Relaxed structures: YHfNi2Al4

One point defect at a time was put into YHfNi2Al4: Al-on-Ni antisite (next to 6 Al and 3 Hf); Y vacancy; Al-on-Hf antisite. The perfect cell has 32 atoms. Its lattice was held, and the atoms relaxed.

A neutral Al-on-Ni antisite (next to 6 Al and 3 Hf) in YHfNi2Al4 (Amm2), 32-atom cell, relaxed in r2SCAN:
{"group": "Cmm2", "cell": {"a": 8.121, "b": 13.269, "c": 9.708}, "sites": [["Al", "2a", 0, 0, 0.8578], ["Al", "4e", 0, 0.0965, 0.4177], ["Al", "4e", 0, 0.1568, 0.6983], ["Al", "4e", 0, 0.3543, 0.7077], ["Al", "4e", 0, 0.4038, 0.4186], ["Al", "8f", 0.2335, 0.4012, 0.9232], ["Al", "8f", 0.2474, 0.3528, 0.2118], ["Hf", "2a", 0, 0, 0.1437], ["Hf", "2b", 0, 0.5, 0.1354], ["Hf", "4d", 0.2448, 0, 0.6332], ["Ni", "2b", 0, 0.5, 0.8568], ["Ni", "4c", 0.25, 0.25, 0.7794], ["Ni", "4d", 0.2495, 0, 0.3603], ["Ni", "4e", 0, 0.2492, 0.278], ["Y", "4c", 0.25, 0.25, 0.4959], ["Y", "4e", 0, 0.2419, 0.9997]]}

A neutral Al-on-Ni antisite (next to 6 Al and 3 Hf) in YHfNi2Al4 (Amm2), 32-atom cell, relaxed in PBEsol:
{"group": "Cmm2", "cell": {"a": 8.097, "b": 13.215, "c": 9.641}, "sites": [["Al", "2a", 0, 0, 0.8587], ["Al", "4e", 0, 0.0969, 0.4196], ["Al", "4e", 0, 0.1566, 0.6969], ["Al", "4e", 0, 0.3544, 0.7063], ["Al", "4e", 0, 0.4033, 0.4202], ["Al", "8f", 0.2327, 0.4006, 0.9249], ["Al", "8f", 0.2472, 0.3528, 0.2102], ["Hf", "2a", 0, 0, 0.1453], ["Hf", "2b", 0, 0.5, 0.136], ["Hf", "4d", 0.2447, 0, 0.6336], ["Ni", "2b", 0, 0.5, 0.8561], ["Ni", "4c", 0.25, 0.25, 0.7789], ["Ni", "4d", 0.2496, 0, 0.3599], ["Ni", "4e", 0, 0.249, 0.2778], ["Y", "4c", 0.25, 0.25, 0.4951], ["Y", "4e", 0, 0.2412, 0.9991]]}

A neutral Al-on-Ni antisite (next to 6 Al and 3 Hf) in YHfNi2Al4 (Amm2), 32-atom cell, relaxed in r2SCAN+rVV10:
{"group": "Cmm2", "cell": {"a": 8.107, "b": 13.234, "c": 9.681}, "sites": [["Al", "2a", 0, 0, 0.858], ["Al", "4e", 0, 0.0966, 0.418], ["Al", "4e", 0, 0.1567, 0.698], ["Al", "4e", 0, 0.3543, 0.7075], ["Al", "4e", 0, 0.4037, 0.419], ["Al", "8f", 0.2335, 0.4011, 0.9236], ["Al", "8f", 0.2475, 0.3528, 0.2115], ["Hf", "2a", 0, 0, 0.144], ["Hf", "2b", 0, 0.5, 0.1356], ["Hf", "4d", 0.2449, 0, 0.6334], ["Ni", "2b", 0, 0.5, 0.8568], ["Ni", "4c", 0.25, 0.25, 0.7792], ["Ni", "4d", 0.2495, 0, 0.3603], ["Ni", "4e", 0, 0.2492, 0.2777], ["Y", "4c", 0.25, 0.25, 0.4957], ["Y", "4e", 0, 0.2419, 0.9995]]}

A neutral Y vacancy in YHfNi2Al4 (Amm2), 32-atom cell, relaxed in r2SCAN:
{"group": "Cmm2", "cell": {"a": 8.121, "b": 13.269, "c": 9.708}, "sites": [["Al", "4e", 0, 0.0995, 0.7272], ["Al", "4e", 0, 0.1546, 0.408], ["Al", "4e", 0, 0.3474, 0.4151], ["Al", "4e", 0, 0.3994, 0.7101], ["Al", "8f", 0.2349, 0.1493, 0.9237], ["Al", "8f", 0.2449, 0.1023, 0.2099], ["Hf", "4c", 0.25, 0.25, 0.6389], ["Hf", "4e", 0, 0.2566, 0.1271], ["Ni", "2a", 0, 0, 0.2719], ["Ni", "2b", 0, 0.5, 0.2751], ["Ni", "4c", 0.25, 0.25, 0.3623], ["Ni", "4d", 0.2481, 0.5, 0.7757], ["Ni", "4e", 0, 0.2555, 0.8551], ["Y", "2b", 0, 0.5, 0.9967], ["Y", "4d", 0.2458, 0, 0.4976]]}

A neutral Y vacancy in YHfNi2Al4 (Amm2), 32-atom cell, relaxed in PBEsol:
{"group": "Cmm2", "cell": {"a": 8.097, "b": 13.215, "c": 9.641}, "sites": [["Al", "4e", 0, 0.1, 0.7233], ["Al", "4e", 0, 0.1543, 0.4118], ["Al", "4e", 0, 0.3479, 0.4172], ["Al", "4e", 0, 0.3993, 0.7078], ["Al", "8f", 0.2333, 0.1485, 0.9252], ["Al", "8f", 0.2444, 0.1023, 0.2088], ["Hf", "4c", 0.25, 0.25, 0.6396], ["Hf", "4e", 0, 0.2573, 0.1281], ["Ni", "2a", 0, 0, 0.2732], ["Ni", "2b", 0, 0.5, 0.2743], ["Ni", "4c", 0.25, 0.25, 0.3623], ["Ni", "4d", 0.2482, 0.5, 0.7749], ["Ni", "4e", 0, 0.256, 0.8551], ["Y", "2b", 0, 0.5, 0.9954], ["Y", "4d", 0.2462, 0, 0.4968]]}

A neutral Y vacancy in YHfNi2Al4 (Amm2), 32-atom cell, relaxed in r2SCAN+rVV10:
{"group": "Cmm2", "cell": {"a": 8.107, "b": 13.234, "c": 9.681}, "sites": [["Al", "4e", 0, 0.0996, 0.7265], ["Al", "4e", 0, 0.1546, 0.4089], ["Al", "4e", 0, 0.3475, 0.4156], ["Al", "4e", 0, 0.3994, 0.7095], ["Al", "8f", 0.2344, 0.1491, 0.924], ["Al", "8f", 0.2447, 0.1023, 0.2096], ["Hf", "4c", 0.25, 0.25, 0.639], ["Hf", "4e", 0, 0.2567, 0.1275], ["Ni", "2a", 0, 0, 0.2719], ["Ni", "2b", 0, 0.5, 0.2747], ["Ni", "4c", 0.25, 0.25, 0.3623], ["Ni", "4d", 0.2481, 0.5, 0.7754], ["Ni", "4e", 0, 0.2557, 0.8553], ["Y", "2b", 0, 0.5, 0.9963], ["Y", "4d", 0.2458, 0, 0.4974]]}

A neutral Al-on-Hf antisite in YHfNi2Al4 (Amm2), 32-atom cell, relaxed in r2SCAN:
{"group": "Cmm2", "cell": {"a": 8.121, "b": 13.269, "c": 9.708}, "sites": [["Al", "2a", 0, 0, 0.13], ["Al", "4e", 0, 0.0966, 0.4132], ["Al", "4e", 0, 0.147, 0.7168], ["Al", "4e", 0, 0.3533, 0.7115], ["Al", "4e", 0, 0.4041, 0.4182], ["Al", "8f", 0.2473, 0.4028, 0.9136], ["Al", "8f", 0.2476, 0.1476, 0.2117], ["Hf", "2b", 0, 0.5, 0.1344], ["Hf", "4d", 0.2463, 0, 0.63], ["Ni", "2a", 0, 0, 0.8738], ["Ni", "2b", 0, 0.5, 0.8608], ["Ni", "4c", 0.25, 0.25, 0.7771], ["Ni", "4d", 0.2489, 0, 0.3552], ["Ni", "4e", 0, 0.2525, 0.2819], ["Y", "4c", 0.25, 0.25, 0.4994], ["Y", "4e", 0, 0.2506, 0.0022]]}

A neutral Al-on-Hf antisite in YHfNi2Al4 (Amm2), 32-atom cell, relaxed in PBEsol:
{"group": "Cmm2", "cell": {"a": 8.097, "b": 13.215, "c": 9.641}, "sites": [["Al", "2a", 0, 0, 0.1295], ["Al", "4e", 0, 0.0971, 0.4167], ["Al", "4e", 0, 0.1469, 0.7149], ["Al", "4e", 0, 0.3533, 0.7098], ["Al", "4e", 0, 0.4036, 0.42], ["Al", "8f", 0.2474, 0.1475, 0.2102], ["Al", "8f", 0.2475, 0.4024, 0.9153], ["Hf", "2b", 0, 0.5, 0.135], ["Hf", "4d", 0.2467, 0, 0.6304], ["Ni", "2a", 0, 0, 0.8729], ["Ni", "2b", 0, 0.5, 0.8606], ["Ni", "4c", 0.25, 0.25, 0.7768], ["Ni", "4d", 0.2488, 0, 0.3553], ["Ni", "4e", 0, 0.2524, 0.2816], ["Y", "4c", 0.25, 0.25, 0.4987], ["Y", "4e", 0, 0.251, 0.0014]]}

A neutral Al-on-Hf antisite in YHfNi2Al4 (Amm2), 32-atom cell, relaxed in r2SCAN+rVV10:
{"group": "Cmm2", "cell": {"a": 8.107, "b": 13.234, "c": 9.681}, "sites": [["Al", "2a", 0, 0, 0.1302], ["Al", "4e", 0, 0.0967, 0.4137], ["Al", "4e", 0, 0.147, 0.7164], ["Al", "4e", 0, 0.3533, 0.7112], ["Al", "4e", 0, 0.404, 0.4185], ["Al", "8f", 0.2474, 0.4027, 0.914], ["Al", "8f", 0.2475, 0.1476, 0.2113], ["Hf", "2b", 0, 0.5, 0.1346], ["Hf", "4d", 0.2464, 0, 0.6303], ["Ni", "2a", 0, 0, 0.8737], ["Ni", "2b", 0, 0.5, 0.8609], ["Ni", "4c", 0.25, 0.25, 0.7769], ["Ni", "4d", 0.2489, 0, 0.3553], ["Ni", "4e", 0, 0.2526, 0.2817], ["Y", "4c", 0.25, 0.25, 0.4991], ["Y", "4e", 0, 0.2506, 0.002]]}
